Relaxed structures: Sr2BiNbO6

In Sr2BiNbO6, every Bi atom was replaced by Sc or La. Each began in the structure of Sr2BiNbO6, and the atoms and the lattice relaxed within its symmetry.

Sr2BiNbO6 (P4/mmm), unstable to distortion according to a learned potential, relaxed in LAK (VASP):
{"group": "P4/mmm", "cell": {"a": 4.29, "c": 8.531}, "sites": [["Bi", "1b", 0, 0, 0.5], ["Nb", "1a", 0, 0, 0], ["O", "2e", 0, 0.5, 0.5], ["O", "2f", 0, 0.5, 0], ["O", "2g", 0, 0, 0.2284], ["Sr", "2h", 0.5, 0.5, 0.2488]]}

Sr2BiNbO6 (P4/mmm), unstable to distortion according to a learned potential, relaxed in PBE (CP2K):
{"group": "P4/mmm", "cell": {"a": 4.291, "c": 8.535}, "sites": [["Bi", "1b", 0, 0, 0.5], ["Nb", "1a", 0, 0, 0], ["O", "2e", 0, 0.5, 0.5], ["O", "2f", 0, 0.5, 0], ["O", "2g", 0, 0, 0.2258], ["Sr", "2h", 0.5, 0.5, 0.2463]]}

Sr2ScNbO6 (P4/mmm), unstable to distortion according to a learned potential, relaxed in LAK (VASP):
{"group": "P4/mmm", "cell": {"a": 4.097, "c": 8.23}, "sites": [["Nb", "1a", 0, 0, 0], ["O", "2e", 0, 0.5, 0.5], ["O", "2f", 0, 0.5, 0], ["O", "2g", 0, 0, 0.2387], ["Sc", "1b", 0, 0, 0.5], ["Sr", "2h", 0.5, 0.5, 0.2793]]}

Sr2ScNbO6 (P4/mmm), unstable to distortion according to a learned potential, relaxed in PBE (CP2K):
{"group": "P4/mmm", "cell": {"a": 4.08, "c": 8.214}, "sites": [["Nb", "1a", 0, 0, 0], ["O", "2e", 0, 0.5, 0.5], ["O", "2f", 0, 0.5, 0], ["O", "2g", 0, 0, 0.2378], ["Sc", "1b", 0, 0, 0.5], ["Sr", "2h", 0.5, 0.5, 0.2787]]}

Sr2LaNbO6 (P4/mmm), unstable to distortion according to a learned potential, relaxed in LAK (VASP):
{"group": "P4/mmm", "cell": {"a": 4.369, "c": 8.72}, "sites": [["La", "1b", 0, 0, 0.5], ["Nb", "1a", 0, 0, 0], ["O", "2e", 0, 0.5, 0.5], ["O", "2f", 0, 0.5, 0], ["O", "2g", 0, 0, 0.2204], ["Sr", "2h", 0.5, 0.5, 0.255]]}
